Relaxed structures: BaHfP2

Films of BaHfP2 with (11-20) faces were cut to different thicknesses. Each has the bulk's composition, and bare surfaces. Indices refer to the conventional cell of the ordered crystal (R-3m). The in-plane lattice was held at the bulk's, and all atoms relaxed.

BaHfP2 (R-3m), relaxed in r2SCAN (VASP):
{"group": "R-3m", "cell": {"a": 3.96, "c": 21.64}, "sites": [["Ba", "3a", 0, 0, 0], ["Hf", "3b", 0, 0, 0.5], ["P", "6c", 0, 0, 0.2314]]}

BaHfP2 (R-3m), relaxed in PBEsol (GPAW):
{"group": "R-3m", "cell": {"a": 3.914, "c": 21.457}, "sites": [["Ba", "3a", 0, 0, 0], ["Hf", "3b", 0, 0, 0.5], ["P", "6c", 0, 0, 0.232]]}

The (11-20) surface of BaHfP2 (R-3m), 3.9 Å film, relaxed in r2SCAN (VASP):
8
Lattice="7.5671 -0.0156 0 -2.0586 6.5422 0 0 0 14.9482" pbc="T T F"
Ba -1.029 3.271 6.195
P 1.772 1.298 6.439
P 3.736 5.229 6.439
Hf 3.784 -0.008 7.314
Hf 2.754 3.263 7.634
P 4.766 1.958 8.509
P 0.743 4.569 8.509
Ba 0 0 8.753

The (11-20) surface of BaHfP2 (R-3m), 3.9 Å film, relaxed in PBEsol (GPAW):
8
Lattice="7.5011 -0.0089 0 -2.035 6.4673 0 0 0 14.9482" pbc="T T F"
Ba -1.018 3.234 6.201
P 1.728 1.283 6.446
P 3.738 5.176 6.446
Hf 3.751 -0.004 7.3
Hf 2.733 3.229 7.648
P 4.755 1.942 8.502
P 0.711 4.517 8.502
Ba 0 0 8.747

The (11-20) surface of BaHfP2 (R-3m), 5.8 Å film, relaxed in r2SCAN (VASP):
12
Lattice="7.5671 -0.0156 0 -2.0586 6.5422 0 0 0 16.8964" pbc="T T F"
Ba -1.029 3.271 6.099
P 1.946 1.613 6.409
P 3.562 4.914 6.409
Hf 3.784 -0.008 6.891
Ba 0 0 8.448
P 4.926 1.703 8.448
Hf 2.754 3.263 8.448
P 0.583 4.823 8.448
Hf 3.784 -0.008 10.006
P 1.946 1.613 10.487
P 3.562 4.914 10.487
Ba -1.029 3.271 10.797

The (11-20) surface of BaHfP2 (R-3m), 5.8 Å film, relaxed in PBEsol (GPAW):
12
Lattice="7.5011 -0.0089 0 -2.035 6.4673 0 0 0 16.8964" pbc="T T F"
Ba -1.018 3.234 6.141
P 1.919 1.633 6.43
P 3.547 4.825 6.43
Hf 3.751 -0.004 6.927
Ba 0 0 8.448
P 4.921 1.708 8.448
Hf 2.733 3.229 8.448
P 0.545 4.751 8.448
Hf 3.751 -0.004 9.969
P 1.919 1.633 10.466
P 3.547 4.825 10.466
Ba -1.018 3.234 10.755

The (11-20) surface of BaHfP2 (R-3m), 7.8 Å film, relaxed in r2SCAN (VASP):
16
Lattice="7.5671 -0.0156 0 -2.0586 6.5422 0 0 0 18.8445" pbc="T T F"
Ba -1.029 3.271 6.142
P 1.949 1.581 6.353
P 3.56 4.945 6.353
Hf 3.784 -0.008 7.012
Hf 2.754 3.263 8.145
Ba 0 0 8.246
P 4.864 1.647 8.5
P 0.645 4.879 8.5
P 1.674 1.608 10.345
P 3.834 4.918 10.345
Ba -1.029 3.271 10.598
Hf 3.784 -0.008 10.699
Hf 2.754 3.263 11.833
P 4.589 1.674 12.492
P 0.92 4.852 12.492
Ba 0 0 12.703

The (11-20) surface of BaHfP2 (R-3m), 7.8 Å film, relaxed in PBEsol (GPAW):
16
Lattice="7.5011 -0.0089 0 -2.035 6.4673 0 0 0 18.8445" pbc="T T F"
Ba -1.018 3.234 6.22
P 1.925 1.59 6.39
P 3.541 4.869 6.39
Hf 3.751 -0.004 7.02
Ba 0 0 8.244
Hf 2.733 3.229 8.23
P 4.837 1.614 8.544
P 0.629 4.845 8.544
P 1.647 1.611 10.301
P 3.819 4.847 10.301
Hf 3.751 -0.004 10.615
Ba -1.018 3.234 10.601
Hf 2.733 3.229 11.824
P 4.558 1.635 12.454
P 0.908 4.823 12.454
Ba 0 0 12.625

The (11-20) surface of BaHfP2 (R-3m), 9.7 Å film, relaxed in r2SCAN (VASP):
20
Lattice="7.5671 -0.0156 0 -2.0586 6.5422 0 0 0 20.7927" pbc="T T F"
Ba -1.029 3.271 6.073
P 1.929 1.59 6.362
P 3.58 4.936 6.362
Hf 3.784 -0.008 6.889
Ba 0 0 8.323
Hf 2.754 3.263 8.306
P 4.844 1.591 8.46
P 0.664 4.935 8.46
Hf 3.784 -0.008 10.396
P 1.774 1.774 10.396
Ba -1.029 3.271 10.396
P 3.735 4.752 10.396
P 4.844 1.591 12.332
P 0.664 4.935 12.332
Ba 0 0 12.469
Hf 2.754 3.263 12.486
Hf 3.784 -0.008 13.904
P 1.929 1.59 14.431
P 3.58 4.936 14.431
Ba -1.029 3.271 14.72

The (11-20) surface of BaHfP2 (R-3m), 9.7 Å film, relaxed in PBEsol (GPAW):
20
Lattice="7.5011 -0.0089 0 -2.035 6.4673 0 0 0 20.7927" pbc="T T F"
Ba -1.018 3.234 6.154
P 1.907 1.605 6.4
P 3.559 4.853 6.4
Hf 3.751 -0.004 6.918
Ba 0 0 8.343
Hf 2.733 3.229 8.361
P 4.819 1.579 8.49
P 0.647 4.88 8.49
Hf 3.751 -0.004 10.396
P 1.732 1.754 10.396
Ba -1.018 3.234 10.396
P 3.734 4.704 10.396
P 4.819 1.579 12.303
P 0.647 4.88 12.303
Ba 0 0 12.45
Hf 2.733 3.229 12.432
Hf 3.751 -0.004 13.874
P 1.907 1.605 14.393
P 3.559 4.853 14.393
Ba -1.018 3.234 14.639
